Crystal record: Ba2ThAg2Se5 (C2/m)

The starting structure is a calculated one, made by putting other elements into a structure from the Materials Project or the Crystallography Open Database and relaxing it with the learned potential PET-OMat.

Our DFT code relaxed the cell in HSE06, with our DFT code's soft PAW datasets, plane waves to 420 eV, Gaussian smearing of 0.02 eV. That geometry also served for r2SCAN+SOC (our DFT code). A copy was also relaxed with r2SCAN (our DFT code).

Computing times, on virtual CPUs of a shared Intel Xeon server
Method | k-points | One run
HSE06 (our DFT code) | 6×6×6 | 96 s on 12 CPUs
r2SCAN (our DFT code) | 6×6×6 | 99 s on 2 CPUs
MS1 (VASP) | 6×6×6 | not given
r2SCAN+SOC (our DFT code) | 6×6×6 | 2.8 min on 6 CPUs
HISS (our DFT code) | 4×4×4 | 1.8 min on 4 CPUs
One run is the wall time to compute the 10-atom cell from scratch, at fixed geometry with those k-points, plus any analysis of its bands, orbitals and charges, which differs between methods. Semilocal runs correct the energies, forces and stresses of HISS (our DFT code) for a coarse k-mesh, and a single run's time leaves them out.

{"space_group": "C2/m (No. 12)", "abc_angstrom": [14.466, 4.391, 10.439], "angles": [90, 117.94, 90], "sites": [["Se", "2d", 0, 0.5, 0.5], ["Se", "4i", 0.1683, 0, 0.2937], ["Se", "4i", 0.3858, 0, 0.0569], ["Ag", "4i", 0.5719, 0, 0.3093], ["Ba", "4i", 0.1666, 0, 0.7128], ["Th", "2a", 0, 0, 0]]}

Th has 6 Se at 2.89 to 2.97 Å.

Property | HSE06 | r2SCAN | r2SCAN+SOC
Band gap (eV) | 1.81 | 1.40 | 1.39
Formation energy (eV/atom) | −1.620 | −1.657 | n/a
Volume per atom (Å³) | 29.29 | 29.21 | n/a
Harmonic-mean electron mass (m_e) | n/a | 0.541 | 0.537
Harmonic-mean hole mass (m_e) | n/a | 0.58 | 0.58

In HSE06 the gap is indirect. PBEsol in our DFT code disagrees on the band gap, giving 0.93 eV.

At 0 K, PBEsol in our DFT code finds no imaginary vibration at the zone centre.